Relaxed structures: Ga2AlSb3

The amount of Si in Ga2AlSb3 was varied, by putting it in place of one Al atom (site 2 of 2) in cells of 36 and 24 atoms. In each cell the atoms and the lattice relaxed.

Si substituting for Al (site 2 of 2) in Ga2AlSb3 (Cm), 16.7% Si, relaxed in r2SCAN (VASP):
36
Lattice="-1.9823 4.3464 8.491 -7.493 2.1341 -8.485 -9.5361 -6.569 -0.003" pbc="T T T"
Ga -11 -0.043 -7.073
Ga -14.494 -2.239 -5.649
Sb -12.997 -0.067 -5.312
Al -8.511 2.124 -4.235
Sb -16.503 -2.265 -3.854
Sb -6.993 -0.045 -3.926
Ga -12.034 -4.371 -2.839
Ga -12.008 -0.071 -2.845
Sb -10.507 -2.228 -2.47
Sb -10.518 2.117 -2.471
Si -15.527 -2.237 -1.401
Al -6.033 -0.023 -1.43
Sb -4.508 -2.194 -1.054
Sb -14.009 -0.103 -1.051
Sb -4.512 2.18 -1.056
Ga -9.524 -2.217 0.005
Ga -9.498 2.114 -0.02
Sb -7.971 4.295 0.343
Sb -8.036 -4.392 0.378
Sb -8.013 -0.052 0.359
Ga -12.993 -0.066 1.432
Ga -3.492 2.183 1.427
Sb -11.494 2.126 1.746
Sb -11.503 -2.241 1.784
Sb -1.995 -0.006 1.752
Ga -7 -0.03 2.821
Ga -6.946 4.318 2.822
Sb -14.998 -0.072 3.181
Sb -5.484 2.131 3.186
Al -10.501 2.13 4.23
Al -10.525 -2.199 4.278
Sb -8.992 -0.039 4.597
Ga -4.504 2.166 5.664
Sb -12.55 -2.224 6.024
Al -8.024 -0.025 7.088
Ga -11.515 -2.209 8.472

Si substituting for Al (site 2 of 2) in Ga2AlSb3 (Cm), 16.7% Si, relaxed in PBEsol (VASP):
36
Lattice="-1.9763 4.3282 8.4598 -7.4717 2.1277 -8.4555 -9.5087 -6.5441 -0.002" pbc="T T T"
Ga -10.966 -0.041 -7.046
Ga -14.453 -2.225 -5.625
Sb -12.957 -0.064 -5.294
Al -8.488 2.117 -4.219
Sb -6.967 -0.045 -3.926
Sb -16.453 -2.254 -3.836
Ga -12.002 -4.349 -2.83
Ga -11.979 -0.075 -2.832
Sb -10.476 -2.218 -2.457
Sb -10.494 2.105 -2.461
Si -15.482 -2.231 -1.394
Al -6.019 -0.023 -1.431
Sb -4.498 2.172 -1.053
Sb -4.491 -2.184 -1.047
Sb -13.971 -0.105 -1.044
Ga -9.499 -2.209 0.008
Ga -9.471 2.103 -0.023
Sb -7.951 4.28 0.337
Sb -8.018 -4.374 0.385
Sb -7.991 -0.053 0.36
Ga -12.955 -0.071 1.428
Ga -3.482 2.173 1.42
Sb -1.987 -0.005 1.743
Sb -11.464 2.115 1.733
Sb -11.469 -2.235 1.78
Ga -6.976 -0.03 2.81
Ga -6.918 4.303 2.802
Sb -14.954 -0.069 3.167
Sb -5.465 2.122 3.172
Al -10.472 2.12 4.21
Al -10.496 -2.189 4.27
Sb -8.96 -0.038 4.58
Ga -4.493 2.153 5.642
Sb -12.522 -2.216 6.005
Al -8.003 -0.024 7.068
Ga -11.482 -2.2 8.439

Si substituting for Al (site 2 of 2) in Ga2AlSb3 (Cm), 25% Si, relaxed in r2SCAN (VASP):
24
Lattice="0.0085 8.7303 0.0011 2.02 0.0009 -8.5068 -9.4605 -2.1918 0.0319" pbc="T T T"
Sb -5.927 -0.013 -8.124
Sb -5.955 4.356 -8.113
Ga -1.472 2.174 -7.075
Ga -1.445 6.559 -7.066
Sb 0.04 0.02 -6.733
Sb 0.029 4.349 -6.744
Ga -4.951 4.361 -5.651
Ga -4.909 -0.012 -5.644
Sb -3.456 2.188 -5.31
Sb -3.441 6.525 -5.309
Al -8.448 -2.188 -4.206
Al 0.99 4.368 -4.238
Sb -6.927 -0.001 -3.864
Sb -6.953 4.353 -3.889
Ga -2.485 2.173 -2.836
Ga -2.481 6.562 -2.831
Sb -0.992 0.006 -2.472
Sb -1.014 4.365 -2.46
Si -5.978 -0.01 -1.386
Al -6.006 4.36 -1.399
Sb -4.493 2.163 -1.053
Sb -4.483 6.548 -1.045
Ga 0.006 4.365 -0.007
Ga -9.449 6.535 0.023

Si substituting for Al (site 2 of 2) in Ga2AlSb3 (Cm), 25% Si, relaxed in PBEsol (VASP):
24
Lattice="0.009 8.7034 0.0036 2.0168 -0.0014 -8.481 -9.4237 -2.1856 0.0365" pbc="T T T"
Sb -5.903 -0.011 -8.096
Sb -5.929 4.339 -8.082
Ga -1.462 2.159 -7.052
Ga -1.425 6.54 -7.038
Sb 0.051 0.021 -6.711
Sb 0.031 4.329 -6.725
Ga -4.886 -0.014 -5.626
Ga -4.921 4.344 -5.633
Sb -3.437 2.177 -5.292
Sb -3.421 6.503 -5.294
Al -8.408 -2.182 -4.184
Al 0.98 4.354 -4.22
Sb -6.917 4.334 -3.88
Sb -6.893 0.001 -3.846
Ga -2.478 2.159 -2.823
Ga -2.477 6.547 -2.819
Sb -0.987 0.004 -2.461
Sb -1.022 4.353 -2.447
Si -5.957 -0.011 -1.376
Al -5.983 4.345 -1.392
Sb -4.475 2.15 -1.046
Sb -4.464 6.532 -1.033
Ga 0.002 4.355 -0.007
Ga -9.408 6.516 0.03
